Relaxed structures: V2GaC

Biaxial strain was applied to V2GaC in the (10-10) plane. Positive strain is tensile. The atoms and the rest of the lattice relaxed, so that the only stress is the imposed one.

V2GaC (P63/mmc), relaxed in HSEsol:
{"group": "P6_3/mmc", "cell": {"a": 2.88, "c": 12.619}, "sites": [["C", "2a", 0, 0, 0], ["Ga", "2c", "1/3", "2/3", 0.25], ["V", "4f", "1/3", "2/3", 0.5855]]}

V2GaC (P63/mmc), -2.4% biaxial strain in the (10-10) plane, relaxed in r2SCAN:
{"group": "Cmcm", "cell": {"a": 2.847, "b": 5.131, "c": 12.479}, "sites": [["C", "4a", 0, 0, 0], ["Ga", "4c", 0, 0.34, 0.25], ["V", "8f", 0, 0.332, 0.5869]]}

V2GaC (P63/mmc), -2.4% biaxial strain in the (10-10) plane, relaxed in PBEsol:
{"group": "Cmcm", "cell": {"a": 2.831, "b": 5.101, "c": 12.418}, "sites": [["C", "4a", 0, 0, 0], ["Ga", "4c", 0, 0.3404, 0.25], ["V", "8f", 0, 0.3316, 0.5869]]}

V2GaC (P63/mmc), -2.4% biaxial strain in the (10-10) plane, relaxed in HSE06:
{"group": "Cmcm", "cell": {"a": 2.831, "b": 5.096, "c": 12.414}, "sites": [["C", "4a", 0, 0, 0], ["Ga", "4c", 0, 0.3399, 0.25], ["V", "8f", 0, 0.332, 0.5864]]}

V2GaC (P63/mmc), -2.4% biaxial strain in the (10-10) plane, relaxed in HSEsol:
{"group": "Cmcm", "cell": {"a": 2.811, "b": 5.06, "c": 12.316}, "sites": [["C", "4a", 0, 0, 0], ["Ga", "4c", 0, 0.3401, 0.25], ["V", "8f", 0, 0.3319, 0.5868]]}

V2GaC (P63/mmc), -1.2% biaxial strain in the (10-10) plane, relaxed in r2SCAN:
{"group": "Cmcm", "cell": {"a": 2.882, "b": 5.09, "c": 12.633}, "sites": [["C", "4a", 0, 0, 0], ["Ga", "4c", 0, 0.3365, 0.25], ["V", "8f", 0, 0.3326, 0.5863]]}

V2GaC (P63/mmc), -1.2% biaxial strain in the (10-10) plane, relaxed in PBEsol:
{"group": "Cmcm", "cell": {"a": 2.866, "b": 5.061, "c": 12.571}, "sites": [["C", "4a", 0, 0, 0], ["Ga", "4c", 0, 0.3367, 0.25], ["V", "8f", 0, 0.3324, 0.5863]]}

V2GaC (P63/mmc), -1.2% biaxial strain in the (10-10) plane, relaxed in HSE06:
{"group": "Cmcm", "cell": {"a": 2.866, "b": 5.058, "c": 12.567}, "sites": [["C", "4a", 0, 0, 0], ["Ga", "4c", 0, 0.3364, 0.25], ["V", "8f", 0, 0.3326, 0.5857]]}

V2GaC (P63/mmc), -1.2% biaxial strain in the (10-10) plane, relaxed in HSEsol:
{"group": "Cmcm", "cell": {"a": 2.845, "b": 5.022, "c": 12.467}, "sites": [["C", "4a", 0, 0, 0], ["Ga", "4c", 0, 0.3366, 0.25], ["V", "8f", 0, 0.3326, 0.5861]]}

V2GaC (P63/mmc), +1.2% biaxial strain in the (10-10) plane, relaxed in r2SCAN:
{"group": "Cmcm", "cell": {"a": 2.952, "b": 5.019, "c": 12.939}, "sites": [["C", "4a", 0, 0, 0], ["Ga", "4c", 0, 0.3307, 0.25], ["V", "8f", 0, 0.3341, 0.5852]]}

V2GaC (P63/mmc), +1.2% biaxial strain in the (10-10) plane, relaxed in PBEsol:
{"group": "Cmcm", "cell": {"a": 2.936, "b": 4.991, "c": 12.876}, "sites": [["C", "4a", 0, 0, 0], ["Ga", "4c", 0, 0.3305, 0.25], ["V", "8f", 0, 0.3342, 0.5851]]}

V2GaC (P63/mmc), +1.2% biaxial strain in the (10-10) plane, relaxed in HSE06:
{"group": "Cmcm", "cell": {"a": 2.936, "b": 4.994, "c": 12.872}, "sites": [["C", "4a", 0, 0, 0], ["Ga", "4c", 0, 0.3307, 0.25], ["V", "8f", 0, 0.3341, 0.5843]]}

V2GaC (P63/mmc), +1.2% biaxial strain in the (10-10) plane, relaxed in HSEsol:
{"group": "Cmcm", "cell": {"a": 2.914, "b": 4.956, "c": 12.77}, "sites": [["C", "4a", 0, 0, 0], ["Ga", "4c", 0, 0.3306, 0.25], ["V", "8f", 0, 0.3341, 0.5848]]}

V2GaC (P63/mmc), +2.4% biaxial strain in the (10-10) plane, relaxed in r2SCAN:
{"group": "Cmcm", "cell": {"a": 2.987, "b": 4.987, "c": 13.093}, "sites": [["C", "4a", 0, 0, 0], ["Ga", "4c", 0, 0.3287, 0.25], ["V", "8f", 0, 0.3349, 0.5846]]}

V2GaC (P63/mmc), +2.4% biaxial strain in the (10-10) plane, relaxed in PBEsol:
{"group": "Cmcm", "cell": {"a": 2.97, "b": 4.96, "c": 13.029}, "sites": [["C", "4a", 0, 0, 0], ["Ga", "4c", 0, 0.3283, 0.25], ["V", "8f", 0, 0.3351, 0.5845]]}

V2GaC (P63/mmc), +2.4% biaxial strain in the (10-10) plane, relaxed in HSE06:
{"group": "Cmcm", "cell": {"a": 2.97, "b": 4.964, "c": 13.025}, "sites": [["C", "4a", 0, 0, 0], ["Ga", "4c", 0, 0.3285, 0.25], ["V", "8f", 0, 0.3349, 0.5836]]}

V2GaC (P63/mmc), +2.4% biaxial strain in the (10-10) plane, relaxed in HSEsol:
{"group": "Cmcm", "cell": {"a": 2.949, "b": 4.925, "c": 12.922}, "sites": [["C", "4a", 0, 0, 0], ["Ga", "4c", 0, 0.3282, 0.25], ["V", "8f", 0, 0.335, 0.5841]]}

V2GaC (P63/mmc), +2.4% biaxial strain in the (10-10) plane, other dimensions held, relaxed in r2SCAN:
{"group": "Cmcm", "cell": {"a": 2.987, "b": 5.053, "c": 13.093}, "sites": [["C", "4a", 0, 0, 0], ["Ga", "4c", 0, 0.3306, 0.25], ["V", "8f", 0, 0.3342, 0.5841]]}

V2GaC (P63/mmc), +2.4% biaxial strain in the (10-10) plane, other dimensions held, relaxed in PBEsol:
{"group": "Cmcm", "cell": {"a": 2.97, "b": 5.024, "c": 13.029}, "sites": [["C", "4a", 0, 0, 0], ["Ga", "4c", 0, 0.3304, 0.25], ["V", "8f", 0, 0.3344, 0.5841]]}

V2GaC (P63/mmc), +2.4% biaxial strain in the (10-10) plane, other dimensions held, relaxed in HSE06:
{"group": "Cmcm", "cell": {"a": 2.97, "b": 5.024, "c": 13.025}, "sites": [["C", "4a", 0, 0, 0], ["Ga", "4c", 0, 0.3305, 0.25], ["V", "8f", 0, 0.3342, 0.5831]]}

V2GaC (P63/mmc), +2.4% biaxial strain in the (10-10) plane, other dimensions held, relaxed in HSEsol:
{"group": "Cmcm", "cell": {"a": 2.949, "b": 4.988, "c": 12.922}, "sites": [["C", "4a", 0, 0, 0], ["Ga", "4c", 0, 0.3303, 0.25], ["V", "8f", 0, 0.3343, 0.5836]]}
